Relaxed structures: Sc2GaAlN4

One point defect at a time was put into Sc2GaAlN4: N vacancy (next to 1 Al, 2 Ga and 1 Sc); Sc-on-Al antisite; Al interstitial. The perfect cell has 32 atoms. Its lattice was held, and the atoms relaxed.

Sc2GaAlN4 (Pm), relaxed in r2SCAN:
{"group": "Pm", "cell": {"a": 4.569, "b": 3.281, "c": 6.707, "beta": 90.07}, "sites": [["Al", "1b", 0.5057, 0.5, 0.743], ["Ga", "1a", 0.0045, 0, 0.5104], ["N", "1a", 0.225, 0, 0.2583], ["N", "1a", 0.2812, 0, 0.7355], ["N", "1b", 0.7225, 0.5, 0.9853], ["N", "1b", 0.7622, 0.5, 0.5208], ["Sc", "1a", 0.9987, 0, 0.987], ["Sc", "1b", 0.5003, 0.5, 0.2597]]}

Sc2GaAlN4 (Pm), relaxed in r2SCAN+D3(BJ):
{"group": "Pm", "cell": {"a": 4.547, "b": 3.272, "c": 6.696, "beta": 90.12}, "sites": [["Al", "1b", 0.5055, 0.5, 0.743], ["Ga", "1a", 0.0045, 0, 0.5104], ["N", "1a", 0.2246, 0, 0.2584], ["N", "1a", 0.2813, 0, 0.7354], ["N", "1b", 0.7221, 0.5, 0.9853], ["N", "1b", 0.7622, 0.5, 0.521], ["Sc", "1a", 0.9991, 0, 0.9868], ["Sc", "1b", 0.5008, 0.5, 0.2598]]}

A neutral N vacancy (next to 1 Al, 2 Ga and 1 Sc) in Sc2GaAlN4 (Pm), 32-atom cell, spin-polarized, relaxed in r2SCAN:
31
Lattice="4.569 -6.5619 0.0026 4.569 6.5619 0.0026 -4.5652 0 6.7047" pbc="T T T"
N 3.545 -3.296 1.718
N -1.061 -0.037 1.737
N 3.545 0.015 1.718
N 3.508 3.318 1.74
Sc 2.268 -4.939 1.756
Sc 2.306 -1.64 1.76
Sc 6.758 -1.64 1.797
Sc 2.268 1.658 1.756
Ga -0.032 -3.244 3.408
Ga -0.032 -0.037 3.408
Ga 4.63 0.017 3.403
Ga 0.061 3.264 3.4
N 1.083 -4.838 3.502
N 1.099 -1.64 3.499
N 1.083 1.557 3.502
N 3.322 -3.279 4.919
N -1.311 -0.019 4.916
N 3.322 -0.002 4.919
N 3.258 3.3 4.918
Al 2.258 -4.904 4.978
Al 2.29 -1.64 4.977
Al 2.258 1.624 4.978
Al -2.299 -1.64 5.057
Sc 0.018 -3.283 6.613
N -3.313 -1.64 6.615
N 1.295 -1.64 6.61
Sc 0.018 0.002 6.613
Sc 4.561 0 6.635
N -3.298 1.639 6.602
N 1.271 1.642 6.605
Sc -0.008 3.281 6.633

A neutral N vacancy (next to 1 Al, 2 Ga and 1 Sc) in Sc2GaAlN4 (Pm), 32-atom cell, spin-polarized, relaxed in PBEsol:
31
Lattice="4.5548 -6.549 0.0028 4.5548 6.549 0.0028 -4.5508 0 6.688" pbc="T T T"
Sc 2.256 -4.931 1.741
N 3.53 -3.288 1.717
N -1.062 -0.041 1.726
N 3.53 0.014 1.717
Sc 2.256 1.657 1.741
N 3.493 3.315 1.729
Sc 2.295 -1.637 1.752
Sc 6.747 -1.637 1.785
Ga -0.026 -3.24 3.395
Ga -0.026 -0.035 3.395
Ga 4.608 0.014 3.396
Ga 0.053 3.26 3.393
N 1.084 -4.839 3.484
N 1.1 -1.637 3.484
N 1.084 1.565 3.484
N 3.319 -3.272 4.913
N -1.297 -0.018 4.907
N 3.319 -0.003 4.913
N 3.258 3.293 4.909
Al 2.255 -4.897 4.967
Al 2.284 -1.637 4.969
Al 2.255 1.622 4.967
Al 2.258 4.912 5.039
Sc 0.015 -3.276 6.604
N -3.309 -1.637 6.602
N 1.286 -1.637 6.604
Sc 0.015 0.001 6.604
Sc 4.549 0.002 6.625
N -3.293 1.638 6.591
N 1.261 1.637 6.594
Sc -0.006 3.273 6.622

A neutral N vacancy (next to 1 Al, 2 Ga and 1 Sc) in Sc2GaAlN4 (Pm), 32-atom cell, spin-polarized, relaxed in r2SCAN+D3(BJ):
31
Lattice="4.547 -6.5442 0.0049 4.547 6.5442 0.0049 -4.5398 0 6.6912" pbc="T T T"
N 3.536 -3.286 1.719
N -1.057 -0.038 1.735
N 3.536 0.014 1.719
N 3.49 3.311 1.74
Sc 2.257 -4.924 1.755
Sc 2.296 -1.636 1.758
Sc 6.716 -1.636 1.802
Sc 2.257 1.652 1.755
Ga -0.031 -3.235 3.401
Ga -0.031 -0.037 3.401
Ga 4.615 0.012 3.402
Ga 0.068 3.26 3.397
N 1.08 -4.825 3.499
N 1.096 -1.636 3.494
N 1.08 1.552 3.499
N 3.311 -3.27 4.911
N -1.305 -0.02 4.905
N 3.311 -0.002 4.911
N 3.242 3.292 4.909
Al 2.251 -4.891 4.97
Al 2.283 -1.636 4.968
Al 2.251 1.619 4.97
Al 2.253 4.908 5.044
Sc 0.019 -3.274 6.598
N -3.293 -1.636 6.603
N 1.294 -1.636 6.598
Sc 0.019 0.002 6.598
Sc 4.54 0 6.628
N -3.276 1.635 6.59
N 1.271 1.638 6.595
Sc -0.007 3.272 6.623

A neutral Sc-on-Al antisite in Sc2GaAlN4 (Pm), 32-atom cell, relaxed in r2SCAN:
32
Lattice="4.569 -6.5619 0.0026 4.569 6.5619 0.0026 -4.5652 0 6.7047" pbc="T T T"
Sc 2.279 -4.921 1.746
N 3.516 -3.288 1.728
N -1.033 0.012 1.748
N 3.516 0.007 1.728
Sc 2.279 1.64 1.746
Sc 2.295 4.921 1.703
Sc 2.268 -1.64 1.768
N 3.536 3.269 1.751
Ga 0.004 -3.313 3.416
Ga 4.526 -3.29 3.405
N 5.591 -1.64 3.37
Ga 0.004 0.032 3.416
Ga 4.526 0.009 3.405
N 1.104 -4.943 3.491
N 1.064 -1.64 3.503
N 1.104 1.662 3.491
N 3.283 -3.252 4.925
N 3.283 -0.029 4.925
Al 2.273 -4.881 4.988
Al 2.253 -1.64 4.979
N -1.189 0.143 4.955
Al 2.273 1.601 4.988
N 3.38 3.138 4.958
Sc 2.292 4.921 4.974
Sc 0.033 -3.303 6.644
N 1.268 -1.64 6.597
Sc 0.033 0.022 6.644
Sc 4.549 0.021 6.635
N -3.281 1.631 6.609
N 1.288 1.65 6.611
Sc -0.02 3.26 6.633
N -3.391 -1.64 6.7

A neutral Sc-on-Al antisite in Sc2GaAlN4 (Pm), 32-atom cell, relaxed in PBEsol:
32
Lattice="4.5548 -6.549 0.0028 4.5548 6.549 0.0028 -4.5508 0 6.688" pbc="T T T"
Sc 2.272 -4.911 1.737
N 3.5 -3.281 1.719
N -1.036 0.011 1.738
N 3.5 0.006 1.719
Sc 2.272 1.637 1.737
N 3.519 3.264 1.741
Sc 2.286 4.912 1.697
Sc 2.26 -1.637 1.754
Ga 0.006 -3.304 3.404
Ga 4.516 -3.284 3.395
N 5.581 -1.637 3.361
Ga 0.006 0.029 3.404
Ga 4.516 0.009 3.395
N 1.104 -4.932 3.475
N 1.067 -1.637 3.483
N 1.104 1.658 3.475
N 3.281 -3.247 4.92
N 3.281 -0.028 4.92
N -1.182 0.134 4.948
Al 2.267 -4.874 4.978
Al 2.248 -1.637 4.968
Al 2.267 1.599 4.978
N 3.373 3.141 4.951
Sc 2.285 4.912 4.966
Sc 0.03 -3.295 6.633
N 1.257 -1.637 6.588
Sc 0.03 0.02 6.633
Sc 4.535 0.02 6.623
N -3.278 1.627 6.601
N 1.276 1.647 6.603
Sc -0.02 3.255 6.621
N -3.383 -1.637 6.682

A neutral Sc-on-Al antisite in Sc2GaAlN4 (Pm), 32-atom cell, relaxed in r2SCAN+D3(BJ):
32
Lattice="4.547 -6.5442 0.0049 4.547 6.5442 0.0049 -4.5398 0 6.6912" pbc="T T T"
Sc 2.266 -4.908 1.745
N 3.501 -3.279 1.727
N -1.024 0.012 1.745
N 3.501 0.007 1.727
Sc 2.266 1.636 1.745
Sc 2.284 4.908 1.702
Sc 2.254 -1.636 1.766
N 3.522 3.26 1.75
Ga 0.006 -3.305 3.41
Ga 4.506 -3.281 3.401
N 5.566 -1.636 3.367
Ga 0.006 0.032 3.41
Ga 4.506 0.009 3.401
N 1.101 -4.93 3.488
N 1.06 -1.636 3.499
N 1.101 1.658 3.488
N 3.269 -3.242 4.917
N 3.269 -0.03 4.917
N -1.18 0.143 4.946
Al 2.264 -4.868 4.98
Al 2.244 -1.636 4.971
Al 2.264 1.596 4.98
N 3.367 3.129 4.951
Sc 2.286 4.908 4.965
Sc 0.034 -3.294 6.633
N 1.267 -1.636 6.587
Sc 0.034 0.021 6.633
Sc 4.528 0.022 6.624
N -3.26 1.627 6.597
N 1.287 1.645 6.601
Sc -0.019 3.25 6.62
N -3.371 -1.636 6.686

A neutral Al interstitial in Sc2GaAlN4 (Pm), 32-atom cell, relaxed in r2SCAN:
33
Lattice="4.569 -6.5619 0.0026 4.569 6.5619 0.0026 -4.5652 0 6.7047" pbc="T T T"
Sc 4.623 3.306 0.025
Sc 6.786 -1.422 1.562
Sc 2.217 1.472 1.56
Sc 2.335 -4.827 1.691
N 3.702 -3.256 1.67
Sc 2.335 -1.685 1.691
N 3.613 -0.015 1.736
N -0.956 0.065 1.733
N 3.235 3.306 1.841
Ga 0.483 -3.256 2.76
Ga 4.396 -3.256 3.423
Ga -0.01 0.002 3.401
Ga 4.559 0.047 3.404
Al 2.345 3.306 3.424
N 1.146 -4.983 3.472
N 1.146 -1.529 3.472
N 1.217 1.778 3.499
N 1.217 4.834 3.499
N 3.275 -3.256 4.945
N 3.321 -0.017 4.902
N -1.248 0.066 4.9
Al 2.279 -4.893 4.951
Al 2.279 -1.619 4.951
N 3.122 3.306 5.023
Al -2.294 -1.482 5.121
Al 2.275 1.532 5.124
N 1.242 -4.92 6.495
Sc 0.049 -3.256 6.503
N 1.242 -1.592 6.495
N -3.325 -1.544 6.622
Sc -0.017 0.02 6.594
Sc 4.552 0.03 6.596
N 1.243 1.594 6.624

A neutral Al interstitial in Sc2GaAlN4 (Pm), 32-atom cell, relaxed in PBEsol:
33
Lattice="4.5548 -6.549 0.0028 4.5548 6.549 0.0028 -4.5508 0 6.688" pbc="T T T"
Sc 4.601 3.299 0.021
Sc 6.762 -1.423 1.555
Sc 2.208 1.472 1.552
Sc 2.334 -4.824 1.684
N 3.68 -3.25 1.665
Sc 2.334 -1.675 1.684
N 3.595 -0.011 1.725
N -0.96 0.061 1.722
N 3.235 3.299 1.814
Ga 0.481 -3.25 2.756
Ga 4.381 -3.25 3.417
Ga -0.004 0.008 3.389
Ga 4.551 0.042 3.392
Al 2.348 3.299 3.408
N 1.147 -4.97 3.452
N 1.147 -1.529 3.452
N 1.213 1.769 3.484
N 1.213 4.83 3.484
Al 2.273 -4.883 4.942
N 3.271 -3.25 4.947
Al 2.273 -1.617 4.942
N 3.319 -0.02 4.893
N -1.236 0.07 4.89
N 3.121 3.299 5.015
Al -2.283 -1.477 5.118
Al 2.272 1.527 5.12
N 1.226 -4.912 6.485
Sc 0.042 -3.25 6.496
N 1.226 -1.587 6.485
N -3.325 -1.55 6.62
Sc -0.019 0.023 6.58
Sc 4.536 0.027 6.583
N 1.23 1.6 6.622

A neutral Al interstitial in Sc2GaAlN4 (Pm), 32-atom cell, relaxed in r2SCAN+D3(BJ):
33
Lattice="4.547 -6.5442 0.0049 4.547 6.5442 0.0049 -4.5398 0 6.6912" pbc="T T T"
Sc 4.597 3.297 0.03
Sc 6.747 -1.415 1.564
Sc 2.2 1.464 1.559
Sc 2.326 -4.814 1.69
N 3.692 -3.247 1.668
Sc 2.326 -1.681 1.69
N 3.6 -0.014 1.735
N -0.947 0.064 1.73
N 3.216 3.297 1.834
Ga 0.479 -3.247 2.759
Ga 4.372 -3.247 3.422
Ga -0.005 0.007 3.396
Ga 4.542 0.043 3.401
Al 2.333 3.297 3.416
N 1.141 -4.968 3.468
N 1.141 -1.527 3.468
N 1.209 1.771 3.497
N 1.209 4.823 3.497
Al 2.271 -4.88 4.943
N 3.261 -3.247 4.942
Al 2.271 -1.614 4.943
N 3.307 -0.018 4.893
N -1.239 0.067 4.888
N 3.116 3.297 5.009
Al -2.277 -1.479 5.111
Al 2.27 1.529 5.116
N 1.239 -4.91 6.485
Sc 0.053 -3.247 6.49
N 1.239 -1.585 6.485
N -3.303 -1.542 6.61
Sc -0.017 0.023 6.581
Sc 4.53 0.027 6.586
N 1.244 1.592 6.615
